Relaxed structures: RbAuI4O12

In RbAuI4O12, one I atom in 8 (site 1 of 2) was replaced by Mo or Sn. All runs used one cell of 36 atoms, in which the atoms and the lattice relaxed.

RbAuI4O12 (C2), relaxed in PBEsol:
{"group": "C2", "cell": {"a": 13.432, "b": 5.637, "c": 8.105, "beta": 108.03}, "sites": [["Au", "2b", 0, 0.1713, 0.5], ["I", "4c", 0.157, 0.4794, 0.3465], ["I", "4c", 0.1791, 0.4276, 0.8366], ["O", "4c", 0.0289, 0.5532, 0.2029], ["O", "4c", 0.0998, 0.1533, 0.7362], ["O", "4c", 0.1215, 0.1681, 0.4087], ["O", "4c", 0.1516, 0.6297, 0.5438], ["O", "4c", 0.1997, 0.8273, 0.1954], ["O", "4c", 0.2011, 0.2978, 0.0527], ["Rb", "2a", 0, 0.9972, 0]]}

Mo substituting for I (site 1 of 2) in RbAuI4O12 (C2), 1 in 8, spin-polarized, relaxed in PBEsol:
36
Lattice="-6.7583 -2.7401 -0.2415 -4.4616 3.0961 -7.7226 2.6252 -5.8959 -7.4065" pbc="T T T"
O -3.874 -1.859 -13.106
I -7.343 -2.828 -12.739
O -8.02 -4.561 -12.259
O -5.047 -5.22 -11.966
Au -3.113 -1.76 -11.281
O -7.812 -1.986 -11.178
O -4.965 -1.786 -10.555
I -5.483 -5.89 -10.285
I -5.586 0.013 -10.276
O -2.372 -1.828 -9.453
O -4.145 -5.157 -9.331
O -4.267 0.518 -9.163
I -8.332 -2.99 -8.943
I -1.164 -6.296 -8.828
O -6.753 -3.823 -8.776
O -6.959 -0.977 -8.315
O 0.105 -4.241 -7.859
Rb -4.104 -8.561 -7.716
Rb -4.322 -2.955 -7.579
O -1.612 -6.901 -7.163
O -2.2 -0.738 -6.989
O -9.051 -0.88 -6.621
I -7.302 -0.246 -6.632
I -0.185 -3.432 -6.217
O -4.86 0.786 -6.198
O -4.261 -5.456 -6.079
O -1.93 -3.917 -6.059
O -6.536 -1.741 -5.84
Mo -3.353 0.232 -5.537
O -3.742 -1.478 -5.12
O -0.411 -2.422 -4.127
Au -5.521 -1.661 -4.051
O -3.172 0.898 -3.936
O -7.359 -1.689 -3.037
O -4.556 -1.886 -2.265
O -2.098 -1.042 -1.488

Sn substituting for I (site 1 of 2) in RbAuI4O12 (C2), 1 in 8, spin-polarized, relaxed in PBEsol:
36
Lattice="-6.4709 -2.7332 -0.2558 -4.2275 2.8869 -7.5061 2.5847 -6.0882 -7.5005" pbc="T T T"
O -5.166 -4.637 -14.724
O -3.555 -2.276 -12.968
I -6.778 -3.258 -12.619
O -7.435 -4.965 -12.015
O -4.614 -5.104 -11.859
O -7.409 -2.326 -11.174
Au -2.845 -2.139 -11.125
O -0.963 -5.473 -10.836
O -4.711 -2.106 -10.463
I -5.126 -5.845 -10.234
I -5.306 -0.285 -10.197
O -3.725 -5.299 -9.257
O -2.161 -2.121 -9.281
I -0.903 -6.434 -9.175
O -3.952 0.198 -9.102
I -7.975 -3.206 -8.827
O -6.359 -3.969 -8.59
O -6.731 -1.028 -8.109
O 0.369 -4.363 -7.975
Rb -4.087 -3.112 -7.361
O -2.156 -0.936 -6.89
I -6.939 -0.211 -6.465
O -3.883 -5.85 -6.305
I 0.005 -3.607 -6.323
O -5.089 0.555 -6.282
O -1.729 -4.155 -6.248
O -8.82 -0.975 -6.186
O -6.289 -1.904 -5.682
Sn -3.299 0.075 -5.378
O -3.631 -1.828 -4.848
O -0.36 -2.536 -4.261
Au -5.391 -1.748 -3.969
O -7.185 -1.538 -3.081
O -4.512 -1.836 -2.204
O -1.841 -1.056 -1.935
Rb -6.451 -2.694 -0.351
